Relaxed structures: In3P2As

In In3P2As, every In atom was replaced by Al or Ga. Each began in the structure of In3P2As, and the atoms and the lattice relaxed within its symmetry.

Ga3P2As (Imm2), held on the lattice of In3P2As, relaxed in PBE (VASP):
{"group": "Imm2", "cell": {"a": 4.269, "b": 12.801, "c": 6.029}, "sites": [["As", "2b", 0, 0.5, 0.2508], ["Ga", "2a", 0, 0, 0.0113], ["Ga", "4d", 0, 0.3284, 0.9945], ["P", "4d", 0, 0.1674, 0.2494]]}
